Relaxed structures: ZrTi3Re8

Shear strain was applied to ZrTi3Re8 between [11-20] and [1-100]. The strain is the decrease of the right angle between them, in hundredths of a radian. Only the atoms relaxed in the strained cells.

ZrTi3Re8 (P3m1), +2.25% shear strain between [11-20] and [1-100], relaxed in r2SCAN:
12
Lattice="2.6438 4.5209 0 2.5427 -4.4625 0 0 0 -8.467" pbc="T T T"
Ti 2.636 1.527 -7.888
Re 2.575 -2.918 -6.332
Re 1.336 -0.753 -6.333
Re 3.848 -0.733 -6.33
Ti 2.627 1.527 -4.751
Re 5.185 0.058 -4.237
Ti 2.556 -1.469 -3.739
Re 1.341 0.793 -2.145
Re 3.845 0.814 -2.141
Re 2.611 2.972 -2.142
Zr 2.567 -1.468 -0.527
Re 5.179 0.058 -0.002

ZrTi3Re8 (P3m1), +2.25% shear strain between [11-20] and [1-100], relaxed in PBEsol:
12
Lattice="2.6312 4.4992 0 2.5306 -4.4412 0 0 0 -8.4252" pbc="T T T"
Ti 2.62 1.52 -7.851
Re 2.564 -2.906 -6.302
Re 1.33 -0.749 -6.303
Re 3.833 -0.728 -6.3
Ti 2.612 1.519 -4.726
Re 5.16 0.058 -4.216
Ti 2.547 -1.462 -3.724
Re 1.331 0.787 -2.132
Re 3.827 0.809 -2.129
Re 2.598 2.96 -2.13
Zr 2.555 -1.461 -0.524
Re 5.155 0.058 -0.002

ZrTi3Re8 (P3m1), +4.5% shear strain between [11-20] and [1-100], relaxed in r2SCAN:
12
Lattice="2.6943 4.55 0 2.4922 -4.4333 0 0 0 -8.467" pbc="T T T"
Ti 2.675 1.558 -7.886
Re 2.556 -2.889 -6.332
Re 1.337 -0.735 -6.334
Re 3.848 -0.693 -6.329
Ti 2.658 1.557 -4.757
Re 5.183 0.116 -4.237
Ti 2.521 -1.442 -3.734
Re 1.34 0.81 -2.147
Re 3.843 0.855 -2.14
Re 2.631 3.002 -2.142
Zr 2.541 -1.439 -0.528
Re 5.173 0.117 -0.002

ZrTi3Re8 (P3m1), +4.5% shear strain between [11-20] and [1-100], relaxed in PBEsol:
12
Lattice="2.6814 4.5283 0 2.4803 -4.4121 0 0 0 -8.4252" pbc="T T T"
Ti 2.657 1.551 -7.849
Re 2.545 -2.877 -6.302
Re 1.332 -0.73 -6.303
Re 3.834 -0.688 -6.299
Ti 2.641 1.55 -4.73
Re 5.158 0.115 -4.216
Ti 2.515 -1.435 -3.72
Re 1.329 0.804 -2.134
Re 3.824 0.85 -2.128
Re 2.617 2.99 -2.13
Zr 2.531 -1.432 -0.525
Re 5.149 0.116 -0.002

ZrTi3Re8 (P3m1), +6.75% shear strain between [11-20] and [1-100], relaxed in r2SCAN:
12
Lattice="2.7449 4.5792 0 2.4417 -4.4042 0 0 0 -8.467" pbc="T T T"
Ti 2.709 1.592 -7.884
Re 2.535 -2.862 -6.332
Re 1.339 -0.717 -6.334
Re 3.848 -0.652 -6.328
Ti 2.686 1.59 -4.762
Re 5.181 0.174 -4.238
Ti 2.492 -1.418 -3.73
Re 1.339 0.825 -2.15
Re 3.84 0.896 -2.139
Re 2.652 3.033 -2.141
Zr 2.518 -1.411 -0.53
Re 5.168 0.175 -0.001

ZrTi3Re8 (P3m1), +6.75% shear strain between [11-20] and [1-100], relaxed in PBEsol:
12
Lattice="2.7317 4.5573 0 2.43 -4.3831 0 0 0 -8.4252" pbc="T T T"
Ti 2.69 1.584 -7.848
Re 2.525 -2.849 -6.302
Re 1.334 -0.712 -6.303
Re 3.835 -0.647 -6.298
Ti 2.668 1.582 -4.735
Re 5.157 0.172 -4.216
Ti 2.487 -1.411 -3.716
Re 1.327 0.819 -2.137
Re 3.82 0.89 -2.127
Re 2.637 3.02 -2.129
Zr 2.508 -1.405 -0.526
Re 5.143 0.174 -0.001
